Relaxed structures: LiInTe2

Biaxial strain was applied to LiInTe2 in the (110) plane. Positive strain is tensile. The atoms and the rest of the lattice relaxed, so that the only stress is the imposed one.

LiInTe2 (I-42d), relaxed in PBEsol+D3(BJ) (GPAW):
{"group": "I-42d", "cell": {"a": 6.292, "c": 12.428}, "sites": [["In", "4b", 0, 0, 0.5], ["Li", "4a", 0, 0, 0], ["Te", "8d", 0.2363, 0.75, 0.125]]}

LiInTe2 (I-42d), +0.8% biaxial strain in the (110) plane, relaxed in r2SCAN (our DFT code):
{"group": "Fdd2", "cell": {"a": 9.121, "b": 9.255, "c": 12.776}, "sites": [["In", "8a", 0, 0, 0.5003], ["Li", "8a", 0, 0, 0.0011], ["Te", "16b", 0.0028, 0.2485, 0.1243]]}

LiInTe2 (I-42d), +0.8% biaxial strain in the (110) plane, relaxed in PBEsol (our DFT code):
{"group": "Fdd2", "cell": {"a": 9.008, "b": 9.146, "c": 12.691}, "sites": [["In", "8a", 0, 0, 0.4999], ["Li", "8a", 0, 0, 0.9986], ["Te", "16b", 0.005, 0.2532, 0.3757]]}

LiInTe2 (I-42d), +0.8% biaxial strain in the (110) plane, relaxed in PBEsol+D3(BJ) (GPAW):
{"group": "Fdd2", "cell": {"a": 8.827, "b": 8.971, "c": 12.524}, "sites": [["In", "8a", 0, 0, 0.5], ["Li", "8a", 0, 0, 0.9983], ["Te", "16b", 0.0076, 0.2555, 0.3759]]}

LiInTe2 (I-42d), +0.8% biaxial strain in the (110) plane, relaxed in r2SCAN+D3(BJ) (our DFT code):
{"group": "Fdd2", "cell": {"a": 9.031, "b": 9.166, "c": 12.701}, "sites": [["In", "8a", 0, 0, 0.4997], ["Li", "8a", 0, 0, 0.9988], ["Te", "16b", 0.0044, 0.253, 0.3757]]}

LiInTe2 (I-42d), +1.6% biaxial strain in the (110) plane, relaxed in r2SCAN (our DFT code):
{"group": "Fdd2", "cell": {"a": 9.065, "b": 9.328, "c": 12.877}, "sites": [["In", "8a", 0, 0, 0.5006], ["Li", "8a", 0, 0, 0.002], ["Te", "16b", 0.003, 0.2497, 0.1237]]}

LiInTe2 (I-42d), +1.6% biaxial strain in the (110) plane, relaxed in PBEsol (our DFT code):
{"group": "Fdd2", "cell": {"a": 8.947, "b": 9.219, "c": 12.792}, "sites": [["In", "8a", 0, 0, 0.5002], ["Li", "8a", 0, 0, 0.0026], ["Te", "16b", 0.0054, 0.248, 0.1236]]}

LiInTe2 (I-42d), +1.6% biaxial strain in the (110) plane, relaxed in PBEsol+D3(BJ) (GPAW):
{"group": "Fdd2", "cell": {"a": 8.76, "b": 9.042, "c": 12.623}, "sites": [["In", "8a", 0, 0, 0.5], ["Li", "8a", 0, 0, 0.9968], ["Te", "16b", 0.0082, 0.2542, 0.3766]]}

LiInTe2 (I-42d), +1.6% biaxial strain in the (110) plane, relaxed in r2SCAN+D3(BJ) (our DFT code):
{"group": "Fdd2", "cell": {"a": 8.975, "b": 9.239, "c": 12.801}, "sites": [["In", "8a", 0, 0, 0.5005], ["Li", "8a", 0, 0, 0.0022], ["Te", "16b", 0.0046, 0.2481, 0.1236]]}

LiInTe2 (I-42d), +2.4% biaxial strain in the (110) plane, relaxed in r2SCAN (our DFT code):
{"group": "Fdd2", "cell": {"a": 9.014, "b": 9.402, "c": 12.979}, "sites": [["In", "8a", 0, 0, 0.4992], ["Li", "8a", 0, 0, 0.9972], ["Te", "16b", 0.0031, 0.2492, 0.3768]]}

LiInTe2 (I-42d), +2.4% biaxial strain in the (110) plane, relaxed in PBEsol (our DFT code):
{"group": "Fdd2", "cell": {"a": 8.891, "b": 9.291, "c": 12.893}, "sites": [["In", "8a", 0, 0, 0.4997], ["Li", "8a", 0, 0, 0.9963], ["Te", "16b", 0.0057, 0.2508, 0.377]]}

LiInTe2 (I-42d), +2.4% biaxial strain in the (110) plane, relaxed in PBEsol+D3(BJ) (GPAW):
{"group": "Fdd2", "cell": {"a": 8.699, "b": 9.113, "c": 12.723}, "sites": [["In", "8a", 0, 0, 0.4999], ["Li", "8a", 0, 0, 0.9954], ["Te", "16b", 0.0087, 0.253, 0.3773]]}

LiInTe2 (I-42d), +2.4% biaxial strain in the (110) plane, relaxed in r2SCAN+D3(BJ) (our DFT code):
{"group": "Fdd2", "cell": {"a": 8.922, "b": 9.311, "c": 12.902}, "sites": [["In", "8a", 0, 0, 0.4992], ["Li", "8a", 0, 0, 0.9969], ["Te", "16b", 0.0048, 0.2508, 0.3769]]}

LiInTe2 (I-42d), +2.4% biaxial strain in the (110) plane, other dimensions held, relaxed in r2SCAN (our DFT code):
{"group": "Fdd2", "cell": {"a": 9.181, "b": 9.402, "c": 12.979}, "sites": [["In", "8a", 0, 0, 0.4995], ["Li", "8a", 0, 0, 0.9985], ["Te", "16b", 0.001, 0.2488, 0.376]]}

LiInTe2 (I-42d), +2.4% biaxial strain in the (110) plane, other dimensions held, relaxed in PBEsol (our DFT code):
{"group": "Fdd2", "cell": {"a": 9.074, "b": 9.291, "c": 12.893}, "sites": [["In", "8a", 0, 0, 0.4998], ["Li", "8a", 0, 0, 0.9981], ["Te", "16b", 0.0031, 0.2505, 0.3761]]}

LiInTe2 (I-42d), +2.4% biaxial strain in the (110) plane, other dimensions held, relaxed in PBEsol+D3(BJ) (GPAW):
{"group": "Fdd2", "cell": {"a": 8.899, "b": 9.113, "c": 12.723}, "sites": [["In", "8a", 0, 0, 0.4999], ["Li", "8a", 0, 0, 0.9977], ["Te", "16b", 0.0057, 0.2529, 0.3762]]}

LiInTe2 (I-42d), +2.4% biaxial strain in the (110) plane, other dimensions held, relaxed in r2SCAN+D3(BJ) (our DFT code):
{"group": "Fdd2", "cell": {"a": 9.093, "b": 9.311, "c": 12.902}, "sites": [["In", "8a", 0, 0, 0.4996], ["Li", "8a", 0, 0, 0.9984], ["Te", "16b", 0.0026, 0.2504, 0.376]]}
